Relaxed structures: V2RhPt

In V2RhPt, every V atom was replaced by Cr, Mo or Ta. Each began in the structure of V2RhPt, and the atoms and the lattice relaxed within its symmetry.

V2RhPt (Cmmm), relaxed in PBEsol (GPAW):
{"group": "Cmmm", "cell": {"a": 5.379, "b": 7.511, "c": 2.685}, "sites": [["Pt", "2d", 0, 0, 0.5], ["Rh", "2c", 0, 0.5, 0.5], ["V", "4e", 0.25, 0.25, 0]]}

V2RhPt (Cmmm), relaxed in rev-vdW-DF2 (VASP):
{"group": "Cmmm", "cell": {"a": 5.403, "b": 7.54, "c": 2.698}, "sites": [["Pt", "2d", 0, 0, 0.5], ["Rh", "2c", 0, 0.5, 0.5], ["V", "4e", 0.25, 0.25, 0]]}

V2RhPt (Cmmm), relaxed in TM (VASP):
{"group": "Cmmm", "cell": {"a": 5.391, "b": 7.532, "c": 2.689}, "sites": [["Pt", "2d", 0, 0, 0.5], ["Rh", "2c", 0, 0.5, 0.5], ["V", "4e", 0.25, 0.25, 0]]}

Mo2RhPt (Cmmm), relaxed in PBEsol (GPAW):
{"group": "Cmmm", "cell": {"a": 5.407, "b": 7.994, "c": 2.702}, "sites": [["Mo", "4e", 0.25, 0.25, 0], ["Pt", "2d", 0, 0, 0.5], ["Rh", "2c", 0, 0.5, 0.5]]}

Mo2RhPt (Cmmm), relaxed in rev-vdW-DF2 (VASP):
{"group": "Cmmm", "cell": {"a": 5.434, "b": 8.042, "c": 2.715}, "sites": [["Mo", "4e", 0.25, 0.25, 0], ["Pt", "2d", 0, 0, 0.5], ["Rh", "2c", 0, 0.5, 0.5]]}

Mo2RhPt (Cmmm), relaxed in TM (VASP):
{"group": "Cmmm", "cell": {"a": 5.423, "b": 8.03, "c": 2.71}, "sites": [["Mo", "4e", 0.25, 0.25, 0], ["Pt", "2d", 0, 0, 0.5], ["Rh", "2c", 0, 0.5, 0.5]]}

Ta2RhPt (Cmmm), relaxed in PBEsol (GPAW):
{"group": "Cmmm", "cell": {"a": 5.617, "b": 7.94, "c": 2.812}, "sites": [["Pt", "2d", 0, 0, 0.5], ["Rh", "2c", 0, 0.5, 0.5], ["Ta", "4e", 0.25, 0.25, 0]]}

Ta2RhPt (Cmmm), relaxed in rev-vdW-DF2 (VASP):
{"group": "Cmmm", "cell": {"a": 5.643, "b": 7.979, "c": 2.826}, "sites": [["Pt", "2d", 0, 0, 0.5], ["Rh", "2c", 0, 0.5, 0.5], ["Ta", "4e", 0.25, 0.25, 0]]}

Ta2RhPt (Cmmm), relaxed in TM (VASP):
{"group": "Cmmm", "cell": {"a": 5.626, "b": 7.956, "c": 2.816}, "sites": [["Pt", "2d", 0, 0, 0.5], ["Rh", "2c", 0, 0.5, 0.5], ["Ta", "4e", 0.25, 0.25, 0]]}

Cr2RhPt (Cmmm), held on the lattice of V2RhPt, spin-polarized, relaxed in r2SCAN (VASP):
{"group": "Cmmm", "cell": {"a": 5.405, "b": 7.536, "c": 2.698}, "sites": [["Cr", "4e", 0.25, 0.25, 0], ["Pt", "2d", 0, 0, 0.5], ["Rh", "2c", 0, 0.5, 0.5]]}
